Relaxed structures: ScGa2AlN4

In ScGa2AlN4, every Al atom was replaced by Y or In. Each began in the structure of ScGa2AlN4, and the atoms and the lattice relaxed within its symmetry.

ScGa2AlN4 (Pmm2), relaxed in PBEsol (VASP):
{"group": "Pmm2", "cell": {"a": 3.218, "b": 6.529, "c": 4.5}, "sites": [["Al", "1c", 0.5, 0, 0.5042], ["Ga", "2g", 0, 0.2393, 0.9998], ["N", "1a", 0, 0, 0.2701], ["N", "1b", 0, 0.5, 0.2197], ["N", "2h", 0.5, 0.232, 0.7525], ["Sc", "1d", 0.5, 0.5, 0.5013]]}

ScGa2AlN4 (Pmm2), relaxed in WC (GPAW):
{"group": "Pmm2", "cell": {"a": 3.241, "b": 6.571, "c": 4.529}, "sites": [["Al", "1c", 0.5, 0, 0.5042], ["Ga", "2g", 0, 0.2393, 0.0001], ["N", "1a", 0, 0, 0.2735], ["N", "1b", 0, 0.5, 0.2255], ["N", "2h", 0.5, 0.2328, 0.7477], ["Sc", "1d", 0.5, 0.5, 0.5012]]}

ScGa2YN4 (Pmm2), relaxed in WC (GPAW):
{"group": "Pmm2", "cell": {"a": 3.404, "b": 6.834, "c": 4.745}, "sites": [["Ga", "2g", 0, 0.2593, 0], ["N", "1a", 0, 0, 0.2075], ["N", "1b", 0, 0.5, 0.2475], ["N", "2h", 0.5, 0.2647, 0.7714], ["Sc", "1d", 0.5, 0.5, 0.5021], ["Y", "1c", 0.5, 0, 0.5001]]}

ScGa2InN4 (Pmm2), relaxed in HSE06 (VASP):
{"group": "Pmm2", "cell": {"a": 3.328, "b": 6.611, "c": 4.764}, "sites": [["Ga", "2g", 0, 0.2526, 0.0002], ["In", "1c", 0.5, 0, 0.5006], ["N", "1a", 0, 0, 0.2192], ["N", "1b", 0, 0.5, 0.2349], ["N", "2h", 0.5, 0.2566, 0.7738], ["Sc", "1d", 0.5, 0.5, 0.4973]]}

ScGa2InN4 (Pmm2), relaxed in PBEsol (VASP):
{"group": "Pmm2", "cell": {"a": 3.322, "b": 6.589, "c": 4.766}, "sites": [["Ga", "2g", 0, 0.2533, 0.0002], ["In", "1c", 0.5, 0, 0.5007], ["N", "1a", 0, 0, 0.2179], ["N", "1b", 0, 0.5, 0.2357], ["N", "2h", 0.5, 0.2577, 0.7743], ["Sc", "1d", 0.5, 0.5, 0.4966]]}

ScGa2InN4 (Pmm2), relaxed in r2SCAN (VASP):
{"group": "Pmm2", "cell": {"a": 3.334, "b": 6.621, "c": 4.778}, "sites": [["Ga", "2g", 0, 0.2529, 0.0003], ["In", "1c", 0.5, 0, 0.5007], ["N", "1a", 0, 0, 0.2182], ["N", "1b", 0, 0.5, 0.2345], ["N", "2h", 0.5, 0.2569, 0.7745], ["Sc", "1d", 0.5, 0.5, 0.4971]]}
